Relaxed structures: AgCuAl

In AgCuAl, every Al atom was replaced by Co, Ru or Pt. Each began in the structure of AgCuAl, and the atoms and the lattice relaxed within its symmetry.

AgCuAl (P3m1), relaxed in PW91 (GPAW):
{"group": "P3m1", "cell": {"a": 2.864, "c": 6.468}, "sites": [["Ag", "1c", "2/3", "1/3", 0.6695], ["Al", "1a", 0, 0, 0.3167], ["Cu", "1b", "1/3", "2/3", 0.0138]]}

AgCuAl (P3m1), relaxed in optB88-vdW (SIESTA):
{"group": "P3m1", "cell": {"a": 2.86, "c": 6.511}, "sites": [["Ag", "1c", "2/3", "1/3", 0.6726], ["Al", "1a", 0, 0, 0.3162], ["Cu", "1b", "1/3", "2/3", 0.0112]]}

AgCuPt (P3m1), relaxed in PW91 (GPAW):
{"group": "P3m1", "cell": {"a": 2.79, "c": 6.754}, "sites": [["Ag", "1c", "2/3", "1/3", 0.6785], ["Cu", "1b", "1/3", "2/3", 0.0039], ["Pt", "1a", 0, 0, 0.3175]]}

AgCuPt (P3m1), relaxed in optB88-vdW (SIESTA):
{"group": "P3m1", "cell": {"a": 2.789, "c": 6.768}, "sites": [["Ag", "1c", "2/3", "1/3", 0.679], ["Cu", "1b", "1/3", "2/3", 0.0038], ["Pt", "1a", 0, 0, 0.3172]]}

AgCuRu (P3m1), held on the lattice of AgCuAl, relaxed in PBEsol (VASP):
{"group": "P3m1", "cell": {"a": 2.808, "c": 6.387}, "sites": [["Ag", "1c", "2/3", "1/3", 0.6756], ["Cu", "1b", "1/3", "2/3", 0.0074], ["Ru", "1a", 0, 0, 0.317]]}
